Relaxed structures: CoNi2Si6

A uniaxial stress strained CoNi2Si6 along [100]. Positive strain is tensile. Indices refer to the conventional cell of the ordered crystal (Immm). On the cubic axes of the simpler crystal in which Co and Ni aren't told apart, [100] is of the type <110>. The atoms and the rest of the lattice relaxed, so that the only stress is the imposed one.

CoNi2Si6 (Immm), relaxed in LAK (VASP):
{"group": "Immm", "cell": {"a": 3.797, "b": 5.378, "c": 11.394}, "sites": [["Co", "2a", 0, 0, 0], ["Ni", "4i", 0, 0, 0.3327], ["Si", "4h", 0, 0.2532, 0.5], ["Si", "8l", 0, 0.2485, 0.165]]}

CoNi2Si6 (Immm), -1% uniaxial strain along [100], relaxed in PBEsol (VASP):
{"group": "Immm", "cell": {"a": 3.742, "b": 5.379, "c": 11.323}, "sites": [["Co", "2a", 0, 0, 0], ["Ni", "4i", 0, 0, 0.3328], ["Si", "4h", 0, 0.2522, 0.5], ["Si", "8l", 0, 0.2475, 0.1651]]}

CoNi2Si6 (Immm), +1% uniaxial strain along [100], relaxed in PBEsol (VASP):
{"group": "Immm", "cell": {"a": 3.817, "b": 5.316, "c": 11.324}, "sites": [["Co", "2a", 0, 0, 0], ["Ni", "4i", 0, 0, 0.3327], ["Si", "4h", 0, 0.2543, 0.5], ["Si", "8l", 0, 0.2502, 0.165]]}

CoNi2Si6 (Immm), +2% uniaxial strain along [100], relaxed in PBEsol (VASP):
{"group": "Immm", "cell": {"a": 3.855, "b": 5.289, "c": 11.325}, "sites": [["Co", "2a", 0, 0, 0], ["Ni", "4i", 0, 0, 0.3326], ["Si", "4h", 0, 0.2551, 0.5], ["Si", "8l", 0, 0.2513, 0.165]]}

CoNi2Si6 (Immm), +2% uniaxial strain along [100], relaxed in LAK (VASP):
{"group": "Immm", "cell": {"a": 3.874, "b": 5.316, "c": 11.405}, "sites": [["Co", "2a", 0, 0, 0], ["Ni", "4i", 0, 0, 0.3327], ["Si", "4h", 0, 0.2553, 0.5], ["Si", "8l", 0, 0.2511, 0.1649]]}

CoNi2Si6 (Immm), +2% uniaxial strain along [100], other dimensions held, relaxed in PBEsol (VASP):
{"group": "Immm", "cell": {"a": 3.855, "b": 5.35, "c": 11.315}, "sites": [["Co", "2a", 0, 0, 0], ["Ni", "4i", 0, 0, 0.3328], ["Si", "4h", 0, 0.2556, 0.5], ["Si", "8l", 0, 0.2513, 0.165]]}
